Relaxed structures from a DFT study of Zn on Ti's site in BaTiO3 (P4mm)

They can include metastable forms and reference structures, such as a clean host or a free molecule. Learned potentials proposed many of the starting structures, and made any amorphous part.

A periodic cell (12 Ba, 36 O, 11 Ti and 1 Zn atoms), relaxed in DD-RSH-CAM:
60
Lattice="-3.972 -7.944 -4.1134 3.972 -7.944 4.1134 -7.944 3.972 4.1134" pbc="T T T"
Ti -6.225 -5.941 -2.072
O -1.995 -11.916 -1.994
O -3.935 -9.929 -1.988
O -1.966 -8.031 -2.001
O -3.034 -7.062 -2.021
O -7.987 -5.898 -1.998
O -5.954 -7.873 -1.919
Ba -0.076 -3.965 -0.048
Ba -8.007 -3.919 -0.014
Ba -3.943 -3.921 0.018
O -5.953 -9.908 0.119
Ba -4.008 -8.011 0.105
O -5.931 -5.91 0.067
O -5.907 -1.975 0.105
O -1.952 -9.969 0.168
O -1.989 -1.939 0.236
O -1.922 -13.903 0.258
O -1.964 -5.893 0.281
Zn -9.703 -1.692 1.796
Ti -10.007 -6.085 1.906
Ti -5.995 -5.951 1.908
Ti -5.979 -1.994 1.905
Ti -2.004 -9.904 1.964
O -5.984 -7.812 2.044
Ti -2.018 -5.902 2.011
Ti -2.027 -1.939 2.043
O -5.996 -11.905 2.091
O 1.907 -11.735 2.099
Ti -6.064 -10.013 2.05
O -3.875 -9.981 2.084
O -7.966 -9.909 2.069
O 0.021 -9.852 2.11
O -1.994 -7.957 2.127
O 1.975 -7.889 2.108
O -7.979 -5.892 2.053
O -3.994 -5.922 2.121
O -5.939 -3.917 2.078
O -3.94 -1.952 2.135
O -7.799 -1.933 2.07
O -5.934 0.052 2.091
O -1.845 -12.002 2.163
O 0.024 -5.942 2.175
O -1.984 -3.943 2.174
O -5.923 -9.828 3.895
Ba 3.903 -7.975 4.041
Ba -7.976 -7.923 4.025
Ba -3.992 -7.919 3.98
Ba -8.012 -3.922 4.038
Ba -0.021 -7.939 4.071
Ba -4.003 -3.941 4.057
Ba -0.05 -3.935 4.098
Ba -3.995 -0.038 4.11
O -6.013 -5.889 4.198
O -6.009 1.932 4.219
O -2.016 -5.956 4.255
O -5.999 -1.968 4.264
Ti -6.057 -5.929 5.988
Ti -6.029 -2.023 6.041
Ti -2.129 -6.01 6.051
O -3.98 -5.946 6.184

A periodic cell (12 Ba, 36 O, 11 Ti and 1 Zn atoms, charge -2), relaxed in DD-RSH-CAM:
60
Lattice="-3.972 -7.944 -4.1134 3.972 -7.944 4.1134 -7.944 3.972 4.1134" pbc="T T T"
Ti -5.929 -5.957 -2.167
O -1.979 -11.954 -1.985
O -3.956 -9.963 -1.998
O -1.982 -8.081 -2.014
O -5.975 -7.946 -1.991
O -4.101 -5.954 -2.007
O -7.981 -5.95 -1.987
Ba -3.98 -7.95 -0.052
Ba -3.957 -3.979 -0.061
Ba -7.978 -3.954 -0.031
O -2.011 -13.899 0.14
O -5.946 -9.923 0.114
O -1.962 -9.94 0.147
O -9.937 -5.994 0.123
O -5.966 -5.937 0.143
O -5.924 -1.992 0.121
O -1.99 -5.962 0.202
O -1.98 -1.978 0.181
Ti -1.997 -9.932 1.946
Ti -5.973 -5.957 1.94
Ti -9.957 -5.94 1.934
Zn -9.938 -1.988 1.947
Ti -5.998 -1.992 1.931
Ti -5.975 -9.931 2.049
Ti -2.001 -5.965 1.969
Ti -2.017 -1.989 1.998
O -5.948 -11.934 2.079
O -2.004 -11.895 2.12
O 1.991 -11.781 2.107
O -7.951 -9.927 2.076
O -3.932 -9.919 2.079
O 0.005 -9.899 2.107
O -5.941 -7.915 2.081
O -1.988 -7.95 2.131
O 1.993 -7.907 2.133
O -7.911 -5.983 2.111
O -3.968 -5.966 2.13
O -0.003 -5.961 2.121
O -5.925 -3.977 2.108
O -1.987 -3.984 2.135
O -7.819 -1.991 2.093
O -3.931 -1.996 2.127
O -5.934 -0.002 2.104
O -5.955 -9.928 3.965
Ba -7.964 -3.961 4.048
Ba -7.926 -7.966 4.079
Ba -4.004 -7.965 4.087
Ba 0.008 -7.949 4.077
Ba -3.964 -3.958 4.094
Ba -0.014 -3.954 4.085
Ba -7.97 0 4.052
Ba -3.964 -0.011 4.086
O -5.96 -5.923 4.238
O -1.986 -5.977 4.252
O -5.966 -1.986 4.255
Ti -5.966 -5.976 6.045
Ti -1.976 -5.965 6.057
Ti -5.976 -1.983 6.058
O -3.957 -5.931 6.227
Ba -3.961 -3.956 8.197

A periodic cell (12 Ba, 36 O, 11 Ti and 1 Zn atoms, charge -1, net moment 1 μB), relaxed in DD-RSH-CAM:
60
Lattice="-3.972 -7.944 -4.1134 3.972 -7.944 4.1134 -7.944 3.972 4.1134" pbc="T T T"
Ti -6.117 -5.953 -2.186
O -1.975 -11.955 -1.999
O -3.945 -9.96 -1.992
O -2 -8.065 -2.019
O -5.876 -7.846 -1.985
O -4.043 -5.951 -2.002
O -7.954 -5.944 -1.996
Ba -3.986 -7.974 0.007
Ba -3.952 -3.962 0.006
Ba -7.986 -3.948 -0.029
O -2.031 -13.889 0.131
O -5.935 -9.916 0.102
O -9.938 -5.98 0.115
O -5.912 -1.996 0.127
O -1.957 -9.946 0.158
O -1.989 -5.963 0.209
O -5.962 -5.929 0.151
O -1.97 -1.969 0.194
Ti -5.983 -5.954 1.937
Ti -9.972 -5.93 1.922
Zn -9.822 -1.987 1.934
Ti -5.977 -1.986 1.937
Ti -1.998 -9.932 1.951
Ti -2.012 -5.989 1.97
Ti -1.997 -2.03 2.012
O -1.916 -11.954 2.127
O 1.964 -11.8 2.106
O -3.896 -9.953 2.082
O -7.94 -9.931 2.072
Ti -6.009 -9.945 2.055
O 0.015 -9.9 2.117
O -1.984 -7.96 2.128
O -5.936 -7.92 2.075
O 1.996 -7.912 2.123
O -7.906 -5.971 2.107
O -3.953 -5.962 2.134
O -0.006 -5.959 2.118
O -5.909 -3.962 2.113
O -1.984 -3.954 2.131
O -7.793 -1.984 2.089
O -3.899 -1.955 2.125
O -5.927 0.014 2.102
O -5.948 -9.931 3.946
Ba -7.949 -7.953 4.036
Ba -4.015 -7.965 4.069
Ba 0 -7.965 4.062
Ba -7.965 -3.963 4.052
Ba -3.982 -3.952 4.092
Ba -0.03 -3.945 4.072
Ba -7.971 -0.005 4.066
Ba -3.974 -0.021 4.097
O -1.991 -5.976 4.249
O -5.97 -5.935 4.24
O -5.968 -1.985 4.254
Ti -6.016 -5.983 6.042
Ti -2.06 -5.971 6.048
Ti -6.004 -1.98 6.056
O -3.948 -5.947 6.22
O -1.983 -3.998 6.184
Ba -3.99 -3.965 8.175

A periodic cell (12 Ba, 36 O, 11 Ti and 1 Zn atoms, charge +2), relaxed in DD-RSH-CAM:
60
Lattice="-3.972 -7.944 -4.1134 3.972 -7.944 4.1134 -7.944 3.972 4.1134" pbc="T T T"
O -2.835 -7.082 -2.375
Ti -6.232 -5.931 -2.13
O -1.981 -11.908 -2.014
O -3.913 -9.906 -2.014
O -5.895 -7.892 -1.96
Zn -1.624 -5.547 -1.68
Ba -0.056 -11.918 -0.057
O -5.948 -9.912 0.044
Ba -0.021 -7.897 -0.017
Ba -7.965 -3.917 -0.015
Ba -4.012 -3.86 0.015
Ba 0.011 -3.86 0.034
Ba -3.998 -7.934 0.069
O -9.955 -5.98 0.12
O -5.941 -5.987 0.118
O -5.922 -1.95 0.11
O -1.956 -13.916 0.195
O -2.01 -9.946 0.163
O -2.029 -5.921 0.189
O -2.012 -1.932 0.179
Ti -6.026 -9.924 1.804
Ti -9.993 -6.09 1.913
Ti -5.953 -1.825 1.923
Ti -2.03 -9.836 1.957
O 1.951 -7.896 2.034
Ti -6.033 -5.84 1.951
Ti -2.076 -5.826 2.005
Ti -2.039 -1.864 1.962
O -4.02 -13.867 2.08
O 1.898 -11.699 2.112
O -3.981 -9.99 2.14
O -7.911 -9.946 2.073
O -0.019 -9.854 2.071
O -2.029 -7.99 2.104
O -3.956 -5.959 2.125
O -7.945 -5.941 2.087
O 0.039 -5.931 2.096
O -9.798 -4.032 2.113
O -5.935 -4.026 2.067
O -1.983 -3.972 2.118
O -7.74 -1.938 2.124
O -3.919 -1.942 2.113
O -5.91 0.04 2.065
O -1.858 -12.063 2.159
O -5.947 -8.093 2.167
Ba -4.013 -7.907 4.043
Ba -0.042 -7.894 4.013
Ba -4.032 -3.93 4.03
Ba -0.013 -3.944 4.059
Ba -4.001 0.03 4.096
O -6.011 -5.926 4.162
O -2.012 -5.944 4.181
O -5.947 -1.942 4.233
O -6.33 -10.273 4.752
Ti -6.093 -5.931 5.962
Ti -2.115 -5.891 5.993
Ti -6.028 -2.012 6.012
O -3.96 -5.95 6.139
O -2.002 -3.991 6.189
Ba -4.129 -4.049 7.99

A periodic cell (12 Ba, 36 O, 11 Ti and 1 Zn atoms, charge +1, net moment 1 μB), relaxed in DD-RSH-CAM:
60
Lattice="-3.972 -7.944 -4.1134 3.972 -7.944 4.1134 -7.944 3.972 4.1134" pbc="T T T"
Ti -6.237 -5.937 -2.085
O -1.995 -11.94 -1.987
O -3.913 -9.905 -1.957
O -2.836 -7.14 -1.994
O -7.997 -5.906 -2.001
O -5.903 -7.846 -1.915
Ba -7.963 -3.905 -0.054
Ba -0.078 -3.962 -0.048
Ba -3.959 -3.897 0.019
O -5.966 -9.913 0.137
O -1.956 -9.928 0.108
O -5.939 -5.902 0.069
O -5.906 -1.957 0.108
O -1.928 -13.904 0.247
Ba -4.094 -8.019 0.164
O -9.976 -5.968 0.171
O -2 -5.908 0.233
O -1.985 -1.925 0.234
Zn -9.619 -1.588 1.741
Ti -2.002 -9.888 1.924
Ti -6.032 -5.939 1.917
Ti -5.969 -1.986 1.905
Ti -10.013 -6.164 1.961
Ti -2.045 -5.906 1.971
Ti -2.029 -1.944 2.032
O -1.857 -11.99 2.141
O -6.001 -11.903 2.098
O 1.878 -11.717 2.121
Ti -6.094 -10.026 2.057
O -3.868 -9.964 2.071
O -7.97 -9.919 2.081
O 0.013 -9.838 2.083
O -1.996 -7.954 2.102
O 1.971 -7.895 2.104
O -5.985 -7.809 2.054
O -7.964 -5.897 2.072
O -3.977 -5.918 2.113
O 0.019 -5.942 2.146
O -9.83 -4.036 2.09
O -5.926 -3.913 2.079
O -1.972 -3.931 2.149
O -7.785 -1.943 2.089
O -3.925 -1.93 2.134
O -5.942 0.06 2.112
O -5.955 -9.851 3.932
Ba -3.972 -7.898 3.948
Ba 3.855 -7.993 4.009
Ba -7.971 -7.923 4.034
Ba -3.999 -3.948 4.043
Ba -0.037 -7.934 4.062
Ba -7.96 -3.906 4.076
Ba -0.073 -3.948 4.108
Ba -3.996 -0.034 4.102
O -6.003 -5.888 4.195
O -2.022 -5.955 4.26
O -5.984 -1.968 4.268
Ti -2.131 -6.009 6.046
Ti -6.057 -5.919 5.98
Ti -6.04 -2.032 6.042
O -3.987 -5.939 6.201

A periodic cell (12 Ba, 36 O and 12 Ti atoms), relaxed in HSE06:
60
Lattice="-3.972 -7.944 -4.1134 3.972 -7.944 4.1134 -7.944 3.972 4.1134" pbc="T T T"
Ti -6.025 -5.91 -2.171
O -1.956 -11.896 -1.999
O -3.926 -9.935 -2.003
O -5.935 -7.982 -2
O -1.961 -7.929 -2
O -7.895 -5.98 -2.006
O -3.92 -5.968 -2.001
O -1.956 -3.952 -1.998
Ba -3.987 -7.934 -0.044
Ba -7.967 -3.967 -0.044
Ba -3.988 -3.961 -0.044
O -1.973 -13.904 0.133
O -5.948 -9.941 0.128
O -1.974 -9.933 0.133
O -9.917 -5.965 0.134
O -5.944 -5.968 0.133
O -1.972 -5.959 0.139
O -5.949 -2 0.137
O -1.975 -1.99 0.139
Ti -6.01 -9.878 1.937
Ti -2.048 -9.882 1.938
Ti -9.987 -6.004 1.939
Ti -6.018 -5.904 1.942
Ti -2.047 -5.907 1.947
Ti -9.991 -2.037 1.935
Ti -6.012 -1.933 1.942
Ti -2.041 -1.937 1.944
O -5.933 -11.962 2.108
O -1.961 -11.953 2.113
O -3.929 -9.952 2.109
O -7.898 -9.94 2.11
O 0.047 -9.941 2.109
O -5.93 -7.991 2.11
O -1.96 -7.99 2.115
O 2.013 -7.933 2.112
O -7.894 -5.97 2.108
O -3.921 -5.982 2.111
O 0.054 -5.967 2.114
O -5.934 -4.021 2.113
O -1.961 -4.013 2.116
O -7.897 -1.993 2.114
O -3.932 -2.007 2.111
O -5.933 -0.042 2.114
Ba -7.961 -7.95 4.072
Ba -3.992 -7.942 4.073
Ba -0.016 -7.937 4.07
Ba -7.967 -3.974 4.072
Ba -3.994 -3.963 4.073
Ba -0.016 -3.959 4.073
Ba -7.963 -0.003 4.074
Ba -3.988 0.005 4.074
O -5.948 -9.941 4.244
O -5.947 -5.969 4.246
O -1.974 -5.968 4.241
O -5.948 -1.995 4.249
Ti -6.025 -6.006 6.05
Ti -2.057 -5.91 6.053
Ti -6.015 -2.035 6.056
O -3.923 -5.969 6.219
Ba -3.988 -3.976 8.186

A periodic cell (12 Ba, 36 O and 12 Ti atoms), relaxed in DD-RSH-CAM:
60
Lattice="-3.972 -7.944 -4.1134 3.972 -7.944 4.1134 -7.944 3.972 4.1134" pbc="T T T"
Ti -6.022 -5.906 -2.173
O -1.965 -11.903 -2.005
O -3.927 -9.942 -2.006
O -5.936 -7.995 -2.003
O -1.961 -7.929 -2.005
O -7.891 -5.983 -2.008
O -3.917 -5.969 -2.007
O -1.962 -3.954 -2.006
Ba -3.992 -7.933 -0.045
Ba -7.963 -3.97 -0.043
Ba -3.991 -3.965 -0.048
O -1.977 -13.91 0.143
O -5.95 -9.946 0.134
O -1.979 -9.937 0.14
O -9.923 -5.971 0.142
O -5.949 -5.974 0.138
O -1.978 -5.966 0.144
O -5.948 -2.001 0.139
O -1.98 -1.991 0.144
Ti -6.017 -9.878 1.931
Ti -2.051 -9.879 1.936
Ti -9.995 -6.007 1.936
Ti -6.021 -5.904 1.935
Ti -2.052 -5.905 1.942
Ti -9.991 -2.035 1.935
Ti -6.015 -1.934 1.935
Ti -2.047 -1.932 1.94
O -5.933 -11.972 2.108
O -1.964 -11.965 2.11
O -3.93 -9.96 2.105
O -7.896 -9.945 2.106
O 0.048 -9.942 2.104
O -5.938 -8.002 2.108
O -1.966 -8 2.111
O 2.009 -7.933 2.109
O -7.899 -5.973 2.107
O -3.926 -5.985 2.109
O 0.052 -5.97 2.107
O -5.935 -4.029 2.111
O -1.967 -4.025 2.112
O -7.894 -2.001 2.106
O -3.929 -2.011 2.107
O -5.934 -0.052 2.107
Ba -7.969 -7.954 4.066
Ba -3.995 -7.943 4.068
Ba -0.021 -7.934 4.063
Ba -7.968 -3.974 4.068
Ba -3.995 -3.965 4.07
Ba -0.02 -3.963 4.063
Ba -7.971 -0.004 4.065
Ba -3.995 0.003 4.07
O -5.952 -5.971 4.25
O -1.977 -5.975 4.247
O -5.947 -9.943 4.253
O -5.95 -1.997 4.254
Ti -6.025 -6.005 6.045
Ti -2.049 -5.908 6.046
Ti -6.019 -2.033 6.049
O -3.919 -5.97 6.216
Ba -3.995 -3.977 8.177
